Relaxed structures: MgZnSeTe

Biaxial strain was applied to MgZnSeTe in the (001) plane. Positive strain is tensile. Indices refer to the conventional cell of the ordered crystal (Pmm2). On the tetragonal axes of the simpler crystal in which Mg and Zn aren't told apart, (001) is of the type {001}. The atoms and the rest of the lattice relaxed, so that the only stress is the imposed one.

MgZnSeTe (Pmm2), relaxed in PBEsol+U (VASP):
{"group": "Pmm2", "cell": {"a": 4.2, "b": 4.269, "c": 6.043}, "sites": [["Mg", "1d", 0.5, 0.5, 0.024], ["Se", "1c", 0.5, 0, 0.2633], ["Te", "1b", 0, 0.5, 0.7297], ["Zn", "1a", 0, 0, 0.483]]}

MgZnSeTe (Pmm2), relaxed in r2SCAN (GPAW):
{"group": "Pmm2", "cell": {"a": 4.24, "b": 4.292, "c": 6.066}, "sites": [["Mg", "1d", 0.5, 0.5, 0.0236], ["Se", "1c", 0.5, 0, 0.2604], ["Te", "1b", 0, 0.5, 0.7321], ["Zn", "1a", 0, 0, 0.4839]]}

MgZnSeTe (Pmm2), relaxed in WC (SIESTA):
{"group": "Pmm2", "cell": {"a": 4.264, "b": 4.332, "c": 6.086}, "sites": [["Mg", "1d", 0.5, 0.5, 0.0233], ["Se", "1c", 0.5, 0, 0.26], ["Te", "1b", 0, 0.5, 0.733], ["Zn", "1a", 0, 0, 0.4837]]}

MgZnSeTe (Pmm2), +0.5% biaxial strain in the (001) plane, relaxed in PBEsol (GPAW):
{"group": "Pmm2", "cell": {"a": 4.231, "b": 4.298, "c": 6.012}, "sites": [["Mg", "1d", 0.5, 0.5, 0.024], ["Se", "1c", 0.5, 0, 0.2616], ["Te", "1b", 0, 0.5, 0.7307], ["Zn", "1a", 0, 0, 0.4837]]}

MgZnSeTe (Pmm2), +0.5% biaxial strain in the (001) plane, relaxed in PBEsol+U (VASP):
{"group": "Pmm2", "cell": {"a": 4.221, "b": 4.29, "c": 6.005}, "sites": [["Mg", "1d", 0.5, 0.5, 0.0242], ["Se", "1c", 0.5, 0, 0.2632], ["Te", "1b", 0, 0.5, 0.7296], ["Zn", "1a", 0, 0, 0.4829]]}

MgZnSeTe (Pmm2), +0.5% biaxial strain in the (001) plane, relaxed in WC (SIESTA):
{"group": "Pmm2", "cell": {"a": 4.285, "b": 4.354, "c": 6.047}, "sites": [["Mg", "1d", 0.5, 0.5, 0.0235], ["Se", "1c", 0.5, 0, 0.2599], ["Te", "1b", 0, 0.5, 0.7329], ["Zn", "1a", 0, 0, 0.4837]]}

MgZnSeTe (Pmm2), +1% biaxial strain in the (001) plane, relaxed in PBEsol (GPAW):
{"group": "Pmm2", "cell": {"a": 4.252, "b": 4.319, "c": 5.973}, "sites": [["Mg", "1d", 0.5, 0.5, 0.0243], ["Se", "1c", 0.5, 0, 0.2614], ["Te", "1b", 0, 0.5, 0.7306], ["Zn", "1a", 0, 0, 0.4836]]}

MgZnSeTe (Pmm2), +1% biaxial strain in the (001) plane, relaxed in PBEsol+U (VASP):
{"group": "Pmm2", "cell": {"a": 4.242, "b": 4.311, "c": 5.966}, "sites": [["Mg", "1d", 0.5, 0.5, 0.0245], ["Se", "1c", 0.5, 0, 0.2631], ["Te", "1b", 0, 0.5, 0.7295], ["Zn", "1a", 0, 0, 0.4828]]}

MgZnSeTe (Pmm2), +1% biaxial strain in the (001) plane, relaxed in WC (SIESTA):
{"group": "Pmm2", "cell": {"a": 4.307, "b": 4.376, "c": 6.007}, "sites": [["Mg", "1d", 0.5, 0.5, 0.0238], ["Se", "1c", 0.5, 0, 0.2597], ["Te", "1b", 0, 0.5, 0.7329], ["Zn", "1a", 0, 0, 0.4836]]}

MgZnSeTe (Pmm2), +1.5% biaxial strain in the (001) plane, relaxed in PBEsol (GPAW):
{"group": "Pmm2", "cell": {"a": 4.273, "b": 4.34, "c": 5.934}, "sites": [["Mg", "1d", 0.5, 0.5, 0.0246], ["Se", "1c", 0.5, 0, 0.2613], ["Te", "1b", 0, 0.5, 0.7306], ["Zn", "1a", 0, 0, 0.4835]]}

MgZnSeTe (Pmm2), +1.5% biaxial strain in the (001) plane, relaxed in PBEsol+U (VASP):
{"group": "Pmm2", "cell": {"a": 4.263, "b": 4.333, "c": 5.927}, "sites": [["Mg", "1d", 0.5, 0.5, 0.0248], ["Se", "1c", 0.5, 0, 0.263], ["Te", "1b", 0, 0.5, 0.7294], ["Zn", "1a", 0, 0, 0.4827]]}

MgZnSeTe (Pmm2), +1.5% biaxial strain in the (001) plane, relaxed in r2SCAN (GPAW):
{"group": "Pmm2", "cell": {"a": 4.303, "b": 4.356, "c": 5.954}, "sites": [["Mg", "1d", 0.5, 0.5, 0.0244], ["Se", "1c", 0.5, 0, 0.2599], ["Te", "1b", 0, 0.5, 0.732], ["Zn", "1a", 0, 0, 0.4836]]}

MgZnSeTe (Pmm2), +1.5% biaxial strain in the (001) plane, relaxed in WC (SIESTA):
{"group": "Pmm2", "cell": {"a": 4.328, "b": 4.397, "c": 5.967}, "sites": [["Mg", "1d", 0.5, 0.5, 0.0241], ["Se", "1c", 0.5, 0, 0.2596], ["Te", "1b", 0, 0.5, 0.7328], ["Zn", "1a", 0, 0, 0.4835]]}

MgZnSeTe (Pmm2), +1.5% biaxial strain in the (001) plane, other dimensions held, relaxed in PBEsol (GPAW):
{"group": "Pmm2", "cell": {"a": 4.273, "b": 4.34, "c": 6.05}, "sites": [["Mg", "1d", 0.5, 0.5, 0.0238], ["Se", "1c", 0.5, 0, 0.2617], ["Te", "1b", 0, 0.5, 0.7304], ["Zn", "1a", 0, 0, 0.484]]}

MgZnSeTe (Pmm2), +1.5% biaxial strain in the (001) plane, other dimensions held, relaxed in PBEsol+U (VASP):
{"group": "Pmm2", "cell": {"a": 4.263, "b": 4.333, "c": 6.042}, "sites": [["Mg", "1d", 0.5, 0.5, 0.0241], ["Se", "1c", 0.5, 0, 0.2633], ["Te", "1b", 0, 0.5, 0.7294], ["Zn", "1a", 0, 0, 0.4832]]}

MgZnSeTe (Pmm2), +1.5% biaxial strain in the (001) plane, other dimensions held, relaxed in WC (SIESTA):
{"group": "Pmm2", "cell": {"a": 4.328, "b": 4.397, "c": 6.086}, "sites": [["Mg", "1d", 0.5, 0.5, 0.0234], ["Se", "1c", 0.5, 0, 0.26], ["Te", "1b", 0, 0.5, 0.7325], ["Zn", "1a", 0, 0, 0.4841]]}
